W2TaMoGe2Si6 (I4mm)

W2TaMoGe2Si6 was built from WMoGeSi3 (P4mm; itself made from WSi2 by substitution) by replacing 50% of the Mo by Ta in an ordered pattern.

VASP relaxed the cell in PBEsol, with PBE PAW potentials (Si, Ge_d, Mo_sv, Ta_pv, W_sv), a 500 eV cutoff, Gaussian smearing of 0.1 eV. A copy was also relaxed with the machine-learned potential MACE-MPA-0.

Computing times, on virtual CPUs of a shared server
Method | k-points | One run
PBEsol (VASP) | 7×7×7 | 4.6 min on 1 CPU
MACE-MPA-0 | n/a | under 1 s on 1 CPU
One run is the wall time to compute the 12-atom cell from scratch, at fixed geometry with those k-points, plus any analysis of its bands, orbitals and charges, which differs between methods.

The density of states is a broadened average over interpolated bands, and can be 20% or more from the value at the Fermi level itself.

The crystal is tetragonal (I4mm). Its primitive cell in extended XYZ format, in Å:
12
Lattice="-3.2367 -3.2367 0 -3.2367 3.2367 0 3.2367 0 -8.0069" pbc="T T T"
Si 0 0 -5.268
Si -3.237 0 -5.274
Si 0 0 -2.677
Si -3.237 0 -2.672
Si -1.618 1.618 -1.365
Si -1.618 -1.618 -1.365
Ge -1.618 1.618 -6.68
Ge -1.618 -1.618 -6.68
Ta 0 0 -0.034
Mo -3.237 0 -0.056
W -1.618 1.618 -3.982
W -1.618 -1.618 -3.982

At 0 K, MACE-MPA-0 finds no imaginary vibration in a supercell of 48 atoms. Its PBEsol energy of mixing from WMoGeSi3 and WTaGeSi3 in the P4mm structure is +10 meV/atom.

Property | PBEsol | MACE-MPA-0
Formation energy (eV/atom) | −0.396 | −0.303
Volume per atom (Å³) | 13.98 | 14.10
Bulk modulus (GPa) | n/a | 246
Density of states within 0.4 eV of E_F (states/eV per atom) | 0.25 | n/a

It has no band gap in PBEsol, and the states at the Fermi level are mainly W d, Mo d and Ta d.